Relaxed structures: NiHfAs2

Films of NiHfAs2 with (100) faces were cut to different thicknesses. Each has the bulk's composition, and bare surfaces. Indices refer to the conventional cell of the ordered crystal (P4/nmm). The in-plane lattice was held at the bulk's, and all atoms relaxed.

NiHfAs2 (P4/nmm), relaxed in PBEsol (VASP):
{"group": "P4/nmm", "origin": 2, "cell": {"a": 3.785, "c": 8.713}, "sites": [["As", "2b", 0.25, 0.75, 0.5], ["As", "2c", 0.25, 0.25, 0.1639], ["Hf", "2c", 0.25, 0.25, 0.7412], ["Ni", "2a", 0.25, 0.75, 0]]}

NiHfAs2 (P4/nmm), relaxed in LDA (our DFT code):
{"group": "P4/nmm", "origin": 2, "cell": {"a": 3.752, "c": 8.65}, "sites": [["As", "2b", 0.25, 0.75, 0.5], ["As", "2c", 0.25, 0.25, 0.1626], ["Hf", "2c", 0.25, 0.25, 0.741], ["Ni", "2a", 0.25, 0.75, 0]]}

NiHfAs2 (P4/nmm), relaxed in r2SCAN+rVV10 (our DFT code):
{"group": "P4/nmm", "origin": 2, "cell": {"a": 3.784, "c": 8.819}, "sites": [["As", "2b", 0.25, 0.75, 0.5], ["As", "2c", 0.25, 0.25, 0.1617], ["Hf", "2c", 0.25, 0.25, 0.7398], ["Ni", "2a", 0.25, 0.75, 0]]}

The (100) surface of NiHfAs2 (P4/nmm), 3.8 Å film, relaxed in r2SCAN (our DFT code):
8
Lattice="3.7962 0 0 0 8.8529 0 0 0 14.8918" pbc="T T F"
As 1.898 4.993 5.888
As 0 1.237 6.268
Ni 1.898 0.17 6.741
Hf 1.898 2.927 7.435
Hf 0 5.926 7.457
Ni 0 8.682 8.151
As 1.898 7.616 8.624
As 0 3.86 9.004

The (100) surface of NiHfAs2 (P4/nmm), 3.8 Å film, relaxed in PBEsol (VASP):
8
Lattice="3.7859 0 0 0 8.7103 0 0 0 14.8918" pbc="T T F"
As 1.893 4.897 5.89
As 0 1.226 6.237
Ni 1.893 0.13 6.73
Hf 0 5.865 7.436
Hf 1.893 2.846 7.456
Ni 0 8.581 8.162
As 1.893 7.484 8.654
As 0 3.813 9.002

The (100) surface of NiHfAs2 (P4/nmm), 3.8 Å film, relaxed in LDA (our DFT code):
8
Lattice="3.7522 0 0 0 8.6487 0 0 0 14.8918" pbc="T T F"
As 1.876 4.859 5.911
As 0 1.215 6.258
Ni 1.876 0.136 6.742
Hf 0 5.829 7.436
Hf 1.876 2.82 7.456
Ni 0 8.513 8.15
As 1.876 7.434 8.634
As 0 3.79 8.981

The (100) surface of NiHfAs2 (P4/nmm), 3.8 Å film, relaxed in r2SCAN+rVV10 (our DFT code):
8
Lattice="3.7842 0 0 0 8.8167 0 0 0 14.8918" pbc="T T F"
As 1.892 4.974 5.887
As 0 1.23 6.252
Ni 1.892 0.154 6.736
Hf 1.892 2.908 7.433
Hf 0 5.909 7.459
Ni 0 8.663 8.156
As 1.892 7.587 8.64
As 0 3.842 9.004

The (100) surface of NiHfAs2 (P4/nmm), 5.7 Å film, relaxed in r2SCAN (our DFT code):
12
Lattice="3.7962 0 0 0 8.8529 0 0 0 16.7836" pbc="T T F"
As 0 1.182 6.184
As 1.898 4.531 6.396
Ni 1.898 0.076 6.76
Hf 0 6.581 6.755
Ni 0 0.223 8.392
Hf 1.898 2.268 8.392
As 0 4.415 8.392
As 1.898 7.346 8.392
Ni 1.898 0.076 10.024
Hf 0 6.581 10.029
As 1.898 4.531 10.388
As 0 1.182 10.6

The (100) surface of NiHfAs2 (P4/nmm), 5.7 Å film, relaxed in PBEsol (VASP):
12
Lattice="3.7859 0 0 0 8.7103 0 0 0 16.7836" pbc="T T F"
As 0 1.233 6.231
As 1.893 4.437 6.421
Ni 1.893 0.06 6.743
Hf 0 6.492 6.742
Ni 0 0.162 8.392
Hf 1.893 2.222 8.392
As 0 4.343 8.392
As 1.893 7.193 8.392
Ni 1.893 0.06 10.04
Hf 0 6.492 10.041
As 1.893 4.437 10.362
As 0 1.233 10.553

The (100) surface of NiHfAs2 (P4/nmm), 5.7 Å film, relaxed in LDA (our DFT code):
12
Lattice="3.7522 0 0 0 8.6487 0 0 0 16.7836" pbc="T T F"
As 0 1.214 6.251
As 1.876 4.405 6.44
Ni 1.876 0.064 6.763
Hf 0 6.446 6.754
Ni 0 0.16 8.392
Hf 1.876 2.209 8.392
As 0 4.312 8.392
As 1.876 7.152 8.392
Ni 1.876 0.064 10.021
Hf 0 6.446 10.029
As 1.876 4.405 10.344
As 0 1.214 10.533

The (100) surface of NiHfAs2 (P4/nmm), 5.7 Å film, relaxed in r2SCAN+rVV10 (our DFT code):
12
Lattice="3.7842 0 0 0 8.8167 0 0 0 16.7836" pbc="T T F"
As 0 1.19 6.19
As 1.892 4.505 6.4
Ni 1.892 0.073 6.757
Hf 0 6.558 6.751
Ni 0 0.211 8.392
Hf 1.892 2.257 8.392
As 0 4.397 8.392
As 1.892 7.315 8.392
Ni 1.892 0.073 10.026
Hf 0 6.558 10.032
As 1.892 4.505 10.384
As 0 1.19 10.593

The (100) surface of NiHfAs2 (P4/nmm), 7.6 Å film, relaxed in r2SCAN (our DFT code):
16
Lattice="3.7962 0 0 0 8.8529 0 0 0 18.6755" pbc="T T F"
As 0 1.08 6.249
As 1.898 4.597 6.255
Hf 0 6.527 6.825
Ni 1.898 8.817 6.757
Hf 1.898 2.324 8.189
Ni 0 0.045 8.427
As 0 4.409 8.36
As 1.898 7.338 8.525
As 0 1.515 10.151
Ni 1.898 8.808 10.248
As 1.898 4.444 10.315
Hf 0 6.529 10.487
Ni 0 0.036 11.919
Hf 1.898 2.325 11.851
As 0 4.256 12.42
As 1.898 7.773 12.426

The (100) surface of NiHfAs2 (P4/nmm), 7.6 Å film, relaxed in PBEsol (VASP):
16
Lattice="3.7859 0 0 0 8.7103 0 0 0 18.6755" pbc="T T F"
As 0 1.085 6.257
As 1.893 4.478 6.339
Ni 1.893 8.646 6.743
Hf 0 6.482 6.818
Hf 1.893 2.259 8.21
As 0 4.344 8.349
Ni 0 0.037 8.422
As 1.893 7.187 8.537
As 0 1.524 10.138
As 1.893 4.366 10.326
Ni 1.893 8.673 10.254
Hf 0 6.451 10.466
Ni 0 0.064 11.933
Hf 1.893 2.228 11.857
As 0 4.232 12.337
As 1.893 7.625 12.419

The (100) surface of NiHfAs2 (P4/nmm), 7.6 Å film, relaxed in LDA (our DFT code):
16
Lattice="3.7522 0 0 0 8.6487 0 0 0 18.6755" pbc="T T F"
As 0 1.073 6.291
As 1.876 4.445 6.369
Hf 0 6.437 6.837
Ni 1.876 8.586 6.767
Hf 1.876 2.245 8.223
Ni 0 0.036 8.431
As 0 4.313 8.356
As 1.876 7.146 8.542
As 0 1.503 10.133
Ni 1.876 8.612 10.244
As 1.876 4.336 10.32
Hf 0 6.403 10.452
Hf 1.876 2.211 11.838
Ni 0 0.063 11.908
As 0 4.204 12.306
As 1.876 7.576 12.385

The (100) surface of NiHfAs2 (P4/nmm), 7.6 Å film, relaxed in r2SCAN+rVV10 (our DFT code):
16
Lattice="3.7842 0 0 0 8.8167 0 0 0 18.6755" pbc="T T F"
As 0 1.08 6.253
As 1.892 4.566 6.269
Hf 0 6.512 6.822
Ni 1.892 8.772 6.758
Hf 1.892 2.309 8.195
Ni 0 0.041 8.428
As 0 4.393 8.36
As 1.892 7.303 8.529
As 0 1.513 10.146
Ni 1.892 8.775 10.248
As 1.892 4.424 10.316
Hf 0 6.508 10.48
Ni 0 0.044 11.918
Hf 1.892 2.305 11.853
As 0 4.251 12.406
As 1.892 7.736 12.423

The (100) surface of NiHfAs2 (P4/nmm), 9.5 Å film, relaxed in r2SCAN (our DFT code):
20
Lattice="3.7962 0 0 0 8.8529 0 0 0 20.5673" pbc="T T F"
As 0 1.064 6.243
As 1.898 4.603 6.276
Hf 0 6.654 6.828
Ni 1.898 8.844 6.767
As 0 4.399 8.191
Hf 1.898 2.279 8.334
Ni 0 0.123 8.479
As 1.898 7.408 8.53
Ni 1.898 0.075 10.284
As 0 1.593 10.284
As 1.898 4.376 10.284
Hf 0 6.464 10.284
As 1.898 7.408 12.037
Ni 0 0.123 12.089
Hf 1.898 2.279 12.234
As 0 4.399 12.376
Hf 0 6.654 13.739
Ni 1.898 8.844 13.8
As 0 1.064 14.325
As 1.898 4.603 14.291

The (100) surface of NiHfAs2 (P4/nmm), 9.5 Å film, relaxed in PBEsol (VASP):
20
Lattice="3.7859 0 0 0 8.7103 0 0 0 20.5673" pbc="T T F"
As 0 1.138 6.298
As 1.893 4.484 6.339
Ni 1.893 8.695 6.733
Hf 0 6.543 6.821
As 0 4.328 8.239
Hf 1.893 2.233 8.323
Ni 0 0.098 8.48
As 1.893 7.269 8.515
Ni 1.893 0.06 10.284
As 0 1.576 10.284
As 1.893 4.311 10.284
Hf 0 6.39 10.284
Ni 0 0.098 12.087
As 1.893 7.269 12.052
Hf 1.893 2.233 12.245
As 0 4.328 12.328
Hf 0 6.543 13.747
Ni 1.893 8.695 13.834
As 1.893 4.484 14.229
As 0 1.138 14.269

The (100) surface of NiHfAs2 (P4/nmm), 9.5 Å film, relaxed in LDA (our DFT code):
20
Lattice="3.7522 0 0 0 8.6487 0 0 0 20.5673" pbc="T T F"
As 0 1.13 6.344
As 1.876 4.453 6.373
Hf 0 6.494 6.845
Ni 1.876 8.638 6.767
Hf 1.876 2.222 8.345
As 0 4.297 8.258
Ni 0 0.092 8.496
As 1.876 7.226 8.528
Ni 1.876 0.055 10.284
As 0 1.549 10.284
As 1.876 4.284 10.284
Hf 0 6.344 10.284
As 1.876 7.226 12.039
Ni 0 0.092 12.072
Hf 1.876 2.222 12.223
As 0 4.297 12.31
Hf 0 6.494 13.723
Ni 1.876 8.638 13.8
As 0 1.13 14.224
As 1.876 4.453 14.194

The (100) surface of NiHfAs2 (P4/nmm), 9.5 Å film, relaxed in r2SCAN+rVV10 (our DFT code):
20
Lattice="3.7842 0 0 0 8.8167 0 0 0 20.5673" pbc="T T F"
As 0 1.088 6.266
As 1.892 4.571 6.29
Hf 0 6.624 6.826
Ni 1.892 8.806 6.765
As 0 4.381 8.205
Hf 1.892 2.269 8.334
Ni 0 0.111 8.484
As 1.892 7.376 8.53
Ni 1.892 0.073 10.284
As 0 1.586 10.284
As 1.892 4.36 10.284
Hf 0 6.444 10.284
As 1.892 7.376 12.037
Ni 0 0.111 12.083
Hf 1.892 2.269 12.234
As 0 4.381 12.362
Hf 0 6.624 13.741
Ni 1.892 8.806 13.802
As 0 1.088 14.301
As 1.892 4.571 14.277
